Tetragonal Cu3CrF6 from first principles

The starting structure is that of Tl3CrF6 (Fm-3m), with Tl replaced by Cu.

VASP relaxed the atoms and the lattice in PBE+U, with PBE PAW potentials (F, Cr_pv, Cu), a 520 eV cutoff, Gaussian smearing of 0.05 eV, U = 3.7 eV on Cr d and 4×4×3 k-points along the computed cell's own vectors. r2SCAN was run once at that geometry, with no U, from the same starting spins. Its potential for Cr has the 3p shell in the core. The spins are collinear and spin–orbit coupling is left out, so no moment has an orbital part. An atom's moment is the part within a sphere round it, so the atoms' moments needn't add up to the cell's. In a test, such moments on V to Ni lay typically 0.2 to 0.4 μB from measured ordered moments. In a test, a search of spin orders like the one below ended with antiparallel spins for three in four known antiferromagnets, and with parallel ones for seven in eight ferromagnets.

Computing times, on virtual CPUs of a shared Intel Xeon server
Method | k-points | Work | Runs | Total CPU time
PBE+U (VASP) | 4×4×3 | 1 cell of 20 atoms, relaxed | 14 | 8.2 h
r2SCAN (VASP) | 4×4×3 | 1 cell of 20 atoms, fixed geometry | 1 | 2.8 h
A total includes any relaxation, mostly from another method's geometry, and further runs for band edges, spin states, other properties or references, whose cells and meshes can differ.

A machine-learned potential finds that the relaxed structure, once disturbed, distorts and gains about 260 meV per atom or more. In a metal, r2SCAN tends to overstate moments. The PBE+U formation energy is against the pure elements, each relaxed by the same method but with no U on Cr. It includes the fitted corrections of Wang et al. (2021) that the Materials Project uses: −0.462 eV for each F and −1.999 eV for each Cr. In a test on known compounds, such values lay typically 0.05 eV per atom from measured enthalpies, and over 0.18 in one case of ten. It doesn't show whether the crystal is stable against other compounds.

The crystal is tetragonal (I4/mmm). Its 20-atom cell in POSCAR format:
Cu3CrF6
1.0
0 3.9832 3.9832
0 -3.9832 3.9832
8.2966 0 0
F Cr Cu
12 2 6
Direct
0 0 0.2348
0 0 0.7652
0.7443 0.2557 0.5
0.2557 0.7443 0.5
0.7443 0.7443 0.5
0.2557 0.2557 0.5
0.5 0.5 0.7348
0.5 0.5 0.2652
0.2443 0.7557 0
0.7557 0.2443 0
0.2443 0.2443 0
0.7557 0.7557 0
0 0 0
0.5 0.5 0.5
0.5 0 0.25
0.5 0 0.75
0 0 0.5
0 0.5 0.75
0 0.5 0.25
0.5 0.5 0

Spin moments in μB, in the same order of atoms:
PBE+U: 0.00 0.00 0.01 0.01 0.01 0.01 0.00 0.00 −0.01 −0.01 −0.01 −0.01 3.02 −3.02 0.00 0.00 0.29 0.00 0.00 −0.29
r2SCAN: 0.01 0.01 −0.01 −0.01 −0.01 −0.01 −0.01 −0.01 0.01 0.01 0.01 0.01 2.96 −2.96 0.00 0.00 −0.03 0.00 0.00 0.03

Net spin moment of the 20-atom cell: PBE+U gives 0.00 μB, r2SCAN gives 0.00 μB
Formation energy: PBE+U gives −1.682 eV/atom
Volume: PBE+U gives 13.16 Å³ per atom

In PBE+U the state given has antiparallel spins that cancel, and no gap or one of under 0.1 eV. Its spins started with sizes of 4 μB on Cr. The cell was doubled to hold this order. The crystal was first relaxed from a start with parallel spins, and two other patterns of signs were then tried at that geometry. The lower lay 29 meV per atom of Cr below the first state, so it was relaxed in its turn and is the one given. The first had parallel spins, with a net moment of 6.55 μB for this cell. An order that wasn't tried may lie lower. The relaxation kept the symmetry of the atoms and their starting spins. Any distortions of under 0.02 Å were then averaged out. The crystal started in the space group Fm-3m and ended in I4/mmm. That change may belong to this one state at 0 K, and need not be seen in a sample.